Relaxed structures: GeSiO4

Films of GeSiO4 with (100) faces were cut to different thicknesses. Each has the bulk's composition, and bare surfaces. Indices refer to the conventional cell of the ordered crystal (P21). The in-plane lattice was held at the bulk's, and all atoms relaxed.

The (100) surface of GeSiO4 (P21), 4.3 Å film, relaxed in r2SCAN (VASP):
12
Lattice="8.3727 0 0 0 5.1022 0 0 0 16.0186" pbc="T T F"
O 7.847 3.509 6.847
O 4.583 4.266 6.913
O 2.053 2.704 7.111
Si 0.549 2.596 7.719
O 0.23 1.037 7.848
Ge 3.576 3.095 7.812
O 4.416 1.633 8.171
Ge 7.762 4.677 8.207
Si 4.736 0.074 8.3
O 6.24 5.068 8.907
O 0.396 3.506 9.106
O 3.661 4.263 9.171

The (100) surface of GeSiO4 (P21), 4.3 Å film, relaxed in PBEsol (Quantum ESPRESSO):
12
Lattice="8.4296 0 0 0 5.0892 0 0 0 16.0186" pbc="T T F"
O 7.908 3.488 6.845
O 4.596 4.261 6.895
O 2.064 2.692 7.122
Si 0.555 2.583 7.733
Ge 3.592 3.096 7.812
O 0.252 1.016 7.85
O 4.467 1.647 8.168
Ge 7.806 4.656 8.206
Si 4.77 0.08 8.285
O 6.279 5.06 8.897
O 0.382 3.491 9.123
O 3.693 4.264 9.173
